Relaxed structures: YScAgCu

Films of YScAgCu with (110) faces were cut to different thicknesses. Each has the bulk's composition, and bare surfaces. The in-plane lattice was held at the bulk's, and all atoms relaxed.

YScAgCu (F-43m), relaxed in PBEsol:
{"group": "F-43m", "cell": {"a": 6.824}, "sites": [["Ag", "4d", 0.25, 0.25, 0.75], ["Cu", "4c", 0.25, 0.25, 0.25], ["Sc", "4b", 0, 0, 0.5], ["Y", "4a", 0, 0, 0]]}

The (110) surface of YScAgCu (F-43m), 4.8 Å film, relaxed in r2SCAN:
8
Lattice="6.8945 0 0 0 4.8752 0 0 0 15.413" pbc="T T F"
Y 3.475 2.438 6.205
Ag 1.485 0 6.637
Sc 6.875 2.438 6.817
Cu 5.401 0 6.893
Cu 1.954 2.438 8.52
Sc 3.428 0 8.596
Ag 4.932 2.438 8.776
Y 0.027 0 9.208

The (110) surface of YScAgCu (F-43m), 4.8 Å film, relaxed in PBEsol:
8
Lattice="6.8244 0 0 0 4.8256 0 0 0 15.413" pbc="T T F"
Y 3.437 2.413 6.218
Ag 1.474 0 6.666
Sc 6.805 2.413 6.796
Cu 5.345 0 6.91
Cu 1.933 2.413 8.503
Sc 3.392 0 8.617
Ag 4.887 2.413 8.747
Y 0.025 0 9.195

The (110) surface of YScAgCu (F-43m), 7.2 Å film, relaxed in r2SCAN:
12
Lattice="6.8945 0 0 0 4.8752 0 0 0 17.826" pbc="T T F"
Y 3.47 2.438 6.384
Ag 1.675 0 6.571
Sc 0.002 2.438 6.615
Cu 5.202 0 6.765
Y 0.005 0 8.913
Sc 3.426 0 8.913
Cu 1.908 2.438 8.913
Ag 4.986 2.438 8.913
Cu 5.202 0 11.061
Sc 0.002 2.438 11.211
Ag 1.675 0 11.255
Y 3.47 2.438 11.442

The (110) surface of YScAgCu (F-43m), 7.2 Å film, relaxed in PBEsol:
12
Lattice="6.8244 0 0 0 4.8256 0 0 0 17.826" pbc="T T F"
Y 3.439 2.413 6.393
Ag 1.666 0 6.598
Sc 0.005 2.413 6.642
Cu 5.141 0 6.786
Y 0.001 0 8.913
Sc 3.387 0 8.913
Cu 1.896 2.413 8.913
Ag 4.924 2.413 8.913
Cu 5.141 0 11.04
Ag 1.666 0 11.228
Sc 0.005 2.413 11.184
Y 3.439 2.413 11.433

The (110) surface of YScAgCu (F-43m), 9.7 Å film, relaxed in r2SCAN:
16
Lattice="6.8945 0 0 0 4.8752 0 0 0 20.239" pbc="T T F"
Y 3.456 2.438 6.144
Ag 1.56 0 6.582
Sc 0.02 2.438 6.592
Cu 5.32 0 6.775
Cu 1.955 2.438 8.494
Ag 4.985 2.438 8.599
Sc 3.402 0 8.703
Y 6.88 0 9.1
Y 3.432 2.438 11.139
Sc 6.85 2.438 11.536
Ag 1.537 0 11.64
Cu 5.402 0 11.745
Cu 1.873 2.438 13.464
Sc 3.467 0 13.647
Ag 5.007 2.438 13.657
Y 0.009 0 14.095

The (110) surface of YScAgCu (F-43m), 9.7 Å film, relaxed in PBEsol:
16
Lattice="6.8244 0 0 0 4.8256 0 0 0 20.239" pbc="T T F"
Y 3.424 2.413 6.192
Ag 1.559 0 6.636
Sc 0.016 2.413 6.61
Cu 5.252 0 6.815
Cu 1.923 2.413 8.521
Ag 4.944 2.413 8.623
Sc 3.37 0 8.754
Y 6.809 0 9.106
Y 3.397 2.413 11.133
Sc 6.783 2.413 11.485
Ag 1.532 0 11.616
Cu 5.335 0 11.718
Cu 1.84 2.413 13.424
Sc 3.428 0 13.629
Ag 4.971 2.413 13.603
Y 0.012 0 14.047
